Crystal record: WMoRu4Ag2 (Amm2)

The starting structure is that of WRu3 (P6_3/mmc), with 1/3 of the Ru replaced by Ag and 1/2 of the W replaced by Mo in one ordered arrangement.

Method
Structure relaxed by r2SCAN in our DFT code. Relaxed separately: PBEsol (our DFT code).

Computing times, on virtual CPUs of a shared AMD EPYC server
Method | k-points | One run
r2SCAN (our DFT code) | 9×8×8 | 2.2 min on 1 CPU
PBEsol (our DFT code) | 9×8×8 | 86 s on 1 CPU
MS-PBEl (VASP) | 9×8×8 | not given
LAK (VASP) | 9×8×8 | not given
HSE06 (our DFT code) | 7×7×7 | 77 s on 8 CPUs
One run is the wall time to compute the 8-atom cell from scratch, at fixed geometry with those k-points, plus any analysis of its bands, orbitals and charges, which differs between methods.

The resistivity is only the part that phonons cause in a perfect, ordered crystal, by the Boltzmann equation with harmonic phonons and no thermal expansion. In tests, half of 74 compounds measured 1.1 to 2 times r2SCAN's value, or 1.2 to 2.1 times PBEsol's, in part from their defects. A quarter measured more, carbides often several times as much, and a few about a third less than was computed. Spin-orbit coupling is left out, and can matter with W: in tests with Ta, W, Re, Ir and Pt, leaving it out put the resistivity 4 to 36% low. With a mean free path under about 3 nm a real metal's resistivity begins to saturate. That is left out, and may be why PBEsol puts titanium's and vanadium's about 25% high. Vanadium's is 60% high in r2SCAN, which makes its coupling too strong. The mean over directions is the inverse of the mean conductivity, and is near a polycrystal's value.

Structure
data_WMoRu4Ag2
_symmetry_space_group_name_H-M 'Amm2'
_symmetry_Int_Tables_number 38
_cell_length_a 4.422
_cell_length_b 5.604
_cell_length_c 9.552
_cell_angle_alpha 90
_cell_angle_beta 90
_cell_angle_gamma 90
loop_
_atom_site_label
_atom_site_fract_x
_atom_site_fract_y
_atom_site_fract_z
Mo1 0 0 0.6445
Ru1 0.5 0.2455 0.0826
Ru2 0 0.2535 0.4175
Ag1 0.5 0 0.8294
Ag2 0 0 0.1696
W1 0.5 0 0.3563

Stability
At 0 K, r2SCAN finds no imaginary vibration in a supercell of 96 atoms. In r2SCAN it is unstable against its elements.

Properties
Property | r2SCAN | PBEsol
Formation energy (eV/atom) | 0.368 | 0.330
Volume per atom (Å³) | 14.79 | 14.50
Resistivity from phonons at 300 K (mean over directions), in μΩ cm | 72.5 | 62.1
Bulk modulus (GPa) | n/a | 244

It has no band gap in r2SCAN, and the states at the Fermi level are mainly Ru d. It has none in HSE06 either.